Relaxed structures: Ta2CrFe3

In Ta2CrFe3, one Cr atom in 4 was replaced by V or Mn. All runs used one cell of 24 atoms, in which the atoms and the lattice relaxed.

V substituting for Cr in Ta2CrFe3 (R-3m), 1 in 4, spin-polarized, relaxed in PBEsol:
{"group": "R-3m", "cell": {"a": 9.637, "c": 11.328}, "sites": [["Cr", "9e", 0, 0.5, 0], ["Fe", "18g", 0, 0.25, 0.5], ["Fe", "18h", 0.084, 0.168, 0.1672], ["Ta", "6c", 0, 0, 0.3741], ["Ta", "18h", 0.0017, 0.5008, 0.3736], ["V", "3a", 0, 0, 0]]}

Mn substituting for Cr in Ta2CrFe3 (R-3m), 1 in 4, spin-polarized, relaxed in PBEsol:
{"group": "R-3m", "cell": {"a": 9.581, "c": 11.348}, "sites": [["Cr", "9e", 0, 0.5, 0], ["Fe", "18g", 0, 0.25, 0.5], ["Fe", "18h", 0.083, 0.166, 0.1673], ["Mn", "3a", 0, 0, 0], ["Ta", "6c", 0, 0, 0.3736], ["Ta", "18h", 0.0016, 0.5008, 0.6261]]}
